Relaxed structures: GaAlAsSb

In GaAlAsSb, every Ga atom was replaced by B or In. Each began in the structure of GaAlAsSb, and the atoms and the lattice relaxed within its symmetry.

InAlAsSb (R3m), held on the lattice of GaAlAsSb, relaxed in PBEsol (VASP):
{"group": "R3m", "cell": {"a": 4.173, "c": 20.482}, "sites": [["Al", "3a", 0, 0, 0.5069], ["As", "3a", 0, 0, 0.8684], ["In", "3a", 0, 0, 0.993], ["Sb", "3a", 0, 0, 0.3817]]}
